Relaxed structures: Se

Biaxial strain was applied to pure Se in the (11-20) plane. Positive strain is tensile. The atoms and the rest of the lattice relaxed, so that the only stress is the imposed one.

Se (P3221), -2% biaxial strain in the (11-20) plane, relaxed in PBE+D3(BJ) (VASP):
{"group": "C2", "cell": {"a": 6.891, "b": 4.151, "c": 5.033, "beta": 90.0}, "sites": [["Se", "2a", 0, 0.7532, 0], ["Se", "4c", 0.1283, 0.1234, 0.6679]]}

Se (P3221), -1% biaxial strain in the (11-20) plane, relaxed in PBE+D3(BJ) (VASP):
{"group": "C2", "cell": {"a": 6.961, "b": 4.103, "c": 5.084, "beta": 90.0}, "sites": [["Se", "2a", 0, 0.7524, 0], ["Se", "4c", 0.1262, 0.1238, 0.6673]]}

Se (P3221), +1% biaxial strain in the (11-20) plane, relaxed in PBE+D3(BJ) (VASP):
{"group": "C2", "cell": {"a": 7.101, "b": 4.021, "c": 5.187, "beta": 90.0}, "sites": [["Se", "2a", 0, 0.7514, 0], ["Se", "4c", 0.122, 0.1243, 0.6661]]}

Se (P3221), +2% biaxial strain in the (11-20) plane, relaxed in PBE+D3(BJ) (VASP):
{"group": "C2", "cell": {"a": 7.172, "b": 3.985, "c": 5.238, "beta": 90.0}, "sites": [["Se", "2a", 0, 0.7511, 0], ["Se", "4c", 0.1199, 0.1244, 0.6656]]}

Se (P3221), +2% biaxial strain in the (11-20) plane, other dimensions held, relaxed in PBE+D3(BJ) (VASP):
{"group": "C2", "cell": {"a": 7.172, "b": 4.059, "c": 5.238, "beta": 90.0}, "sites": [["Se", "2a", 0, 0.7563, 0], ["Se", "4c", 0.1196, 0.1218, 0.6662]]}
